Relaxed structures: MgRhCu2

One point defect at a time was put into MgRhCu2: Cu-on-Rh antisite; H interstitial; N interstitial. The perfect cell has 32 atoms. Its lattice was held, and the atoms relaxed.

MgRhCu2 (P4/mmm), relaxed in PBEsol:
{"group": "P4/mmm", "cell": {"a": 3.708, "c": 3.808}, "sites": [["Cu", "2e", 0, 0.5, 0.5], ["Mg", "1a", 0, 0, 0], ["Rh", "1c", 0.5, 0.5, 0]]}

MgRhCu2 (P4/mmm), relaxed in r2SCAN+D3(BJ):
{"group": "P4/mmm", "cell": {"a": 3.675, "c": 3.833}, "sites": [["Cu", "2e", 0, 0.5, 0.5], ["Mg", "1a", 0, 0, 0], ["Rh", "1c", 0.5, 0.5, 0]]}

A neutral Cu-on-Rh antisite in MgRhCu2 (P4/mmm), 32-atom cell, relaxed in r2SCAN:
{"group": "I4/mmm", "cell": {"a": 10.475, "c": 7.717}, "sites": [["Cu", "2a", 0, 0, 0], ["Cu", "16k", 0.1251, 0.3749, 0.25], ["Cu", "16m", 0.1241, 0.1241, 0.2475], ["Mg", "8i", 0, 0.2514, 0], ["Mg", "8j", 0, 0.2497, 0.5], ["Rh", "2b", 0, 0, 0.5], ["Rh", "4c", 0, 0.5, 0], ["Rh", "8h", 0.2498, 0.2498, 0]]}

A neutral Cu-on-Rh antisite in MgRhCu2 (P4/mmm), 32-atom cell, relaxed in PBEsol:
{"group": "I4/mmm", "cell": {"a": 10.488, "c": 7.617}, "sites": [["Cu", "2a", 0, 0, 0], ["Cu", "16k", 0.1251, 0.3749, 0.25], ["Cu", "16m", 0.1242, 0.1242, 0.2476], ["Mg", "8i", 0, 0.2512, 0], ["Mg", "8j", 0, 0.2498, 0.5], ["Rh", "2b", 0, 0, 0.5], ["Rh", "4c", 0, 0.5, 0], ["Rh", "8h", 0.2499, 0.2499, 0]]}

A neutral Cu-on-Rh antisite in MgRhCu2 (P4/mmm), 32-atom cell, relaxed in r2SCAN+D3(BJ):
{"group": "I4/mmm", "cell": {"a": 10.395, "c": 7.665}, "sites": [["Cu", "2a", 0, 0, 0], ["Cu", "16k", 0.1252, 0.3748, 0.25], ["Cu", "16m", 0.124, 0.124, 0.2472], ["Mg", "8i", 0, 0.2512, 0], ["Mg", "8j", 0, 0.2497, 0.5], ["Rh", "2b", 0, 0, 0.5], ["Rh", "4c", 0, 0.5, 0], ["Rh", "8h", 0.25, 0.25, 0]]}

A neutral H interstitial in MgRhCu2 (P4/mmm), 32-atom cell, relaxed in r2SCAN:
{"group": "I4/mmm", "cell": {"a": 10.475, "c": 7.717}, "sites": [["Cu", "8h", 0.1245, 0.1245, 0.5], ["Cu", "8h", 0.1302, 0.1302, 0], ["Cu", "16l", 0.1242, 0.3753, 0.5], ["H", "2a", 0, 0, 0], ["Mg", "16n", 0, 0.2505, 0.2508], ["Rh", "4d", 0, 0.5, 0.25], ["Rh", "4e", 0, 0, 0.2444], ["Rh", "8f", 0.25, 0.25, 0.25]]}

A neutral H interstitial in MgRhCu2 (P4/mmm), 32-atom cell, relaxed in PBEsol:
{"group": "I4/mmm", "cell": {"a": 10.488, "c": 7.617}, "sites": [["Cu", "8h", 0.1246, 0.1246, 0], ["Cu", "8h", 0.1299, 0.1299, 0.5], ["Cu", "16l", 0.1243, 0.3753, 0], ["H", "2b", 0, 0, 0.5], ["Mg", "16n", 0, 0.2504, 0.2493], ["Rh", "4d", 0, 0.5, 0.25], ["Rh", "4e", 0, 0, 0.2539], ["Rh", "8f", 0.25, 0.25, 0.25]]}

A neutral H interstitial in MgRhCu2 (P4/mmm), 32-atom cell, relaxed in r2SCAN+D3(BJ):
{"group": "I4/mmm", "cell": {"a": 10.395, "c": 7.665}, "sites": [["Cu", "8h", 0.1246, 0.1246, 0], ["Cu", "8h", 0.1299, 0.1299, 0.5], ["Cu", "16l", 0.1243, 0.3753, 0], ["H", "2b", 0, 0, 0.5], ["Mg", "16n", 0, 0.2505, 0.2492], ["Rh", "4d", 0, 0.5, 0.25], ["Rh", "4e", 0, 0, 0.2545], ["Rh", "8f", 0.25, 0.25, 0.25]]}

A neutral N interstitial in MgRhCu2 (P4/mmm), 32-atom cell, relaxed in r2SCAN:
{"group": "I4/mmm", "cell": {"a": 10.475, "c": 7.717}, "sites": [["Cu", "8h", 0.1264, 0.1264, 0.5], ["Cu", "8h", 0.1325, 0.1325, 0], ["Cu", "16l", 0.123, 0.3751, 0], ["Mg", "16n", 0, 0.2533, 0.2547], ["N", "2a", 0, 0, 0], ["Rh", "4d", 0, 0.5, 0.25], ["Rh", "4e", 0, 0, 0.2563], ["Rh", "8f", 0.25, 0.25, 0.25]]}

A neutral N interstitial in MgRhCu2 (P4/mmm), 32-atom cell, relaxed in PBEsol:
{"group": "I4/mmm", "cell": {"a": 10.488, "c": 7.617}, "sites": [["Cu", "8h", 0.1264, 0.1264, 0], ["Cu", "8h", 0.1321, 0.1321, 0.5], ["Cu", "16l", 0.1231, 0.375, 0.5], ["Mg", "16n", 0, 0.2532, 0.2456], ["N", "2b", 0, 0, 0.5], ["Rh", "4d", 0, 0.5, 0.25], ["Rh", "4e", 0, 0, 0.2433], ["Rh", "8f", 0.25, 0.25, 0.25]]}

A neutral N interstitial in MgRhCu2 (P4/mmm), 32-atom cell, relaxed in r2SCAN+D3(BJ):
{"group": "I4/mmm", "cell": {"a": 10.395, "c": 7.665}, "sites": [["Cu", "8h", 0.1265, 0.1265, 0], ["Cu", "8h", 0.1325, 0.1325, 0.5], ["Cu", "16l", 0.1231, 0.3752, 0.5], ["Mg", "16n", 0, 0.2532, 0.2454], ["N", "2b", 0, 0, 0.5], ["Rh", "4d", 0, 0.5, 0.25], ["Rh", "4e", 0, 0, 0.2427], ["Rh", "8f", 0.25, 0.25, 0.25]]}
